Crystal record: YRu4As2P10 (P1)

This crystal was built from YRu4P12 (Im-3) by replacing 16.7% of the P by As in an ordered pattern.

Method
The geometry is from r2SCAN (VASP, 450 eV cutoff). Values from the machine-learned potential SevenNet-l3i5 follow a separate relaxation.

Computing times, on virtual CPUs of a shared Intel Xeon server
Method | k-points | One run
r2SCAN (VASP) | 5×5×5 | 3.3 min on 12 CPUs
SevenNet-l3i5 | n/a | under 1 s on 1 CPU
One run is the wall time to compute the 17-atom cell from scratch, at fixed geometry with those k-points, plus any analysis of its bands, orbitals and charges, which differs between methods.

The formation energy's elemental references include orthorhombic P. The density of states is a broadened average over interpolated bands, and can be 20% or more from the value at the Fermi level itself.

Structure
Triclinic, P1 (No. 1), with a = 7.034 Å, b = 7.036 Å, c = 7.038 Å, α = 109.8°, β = 109.3°, γ = 109.2°
P (0.141, 0.783, 0.642), (0.857, 0.510, 0.652), (0.150, 0.507, 0.357), (0.644, 0.850, 0.494), (0.349, 0.142, 0.492), (0.358, 0.858, 0.216), (0.215, 0.357, 0.859), (0.784, 0.643, 0.142), (0.498, 0.356, 0.142), (0.499, 0.642, 0.859)
As (0.857, 0.214, 0.357), (0.642, 0.143, 0.787)
Y (0.014, 0.999, 0.992)
Ru (0.001, 0.994, 0.503), (0.007, 0.510, 0.007), (0.486, 0.992, 0.998), (0.499, 0.501, 0.500)

Stability
At 0 K, SevenNet-l3i5 finds no imaginary vibration at the zone centre. Its r2SCAN energy of mixing from YRu4P12 and YRu4As12 in the Im-3 structure is +15 meV/atom.

Properties
Property | r2SCAN | SevenNet-l3i5
Formation energy (eV/atom) | −0.668 | −0.638
Volume per atom (Å³) | 15.79 | 15.96
Bulk modulus (GPa) | n/a | 158
Density of states within 0.4 eV of E_F (states/eV per atom) | 0.21 | n/a

It has no band gap in r2SCAN, and the states at the Fermi level are mainly P p and Ru d.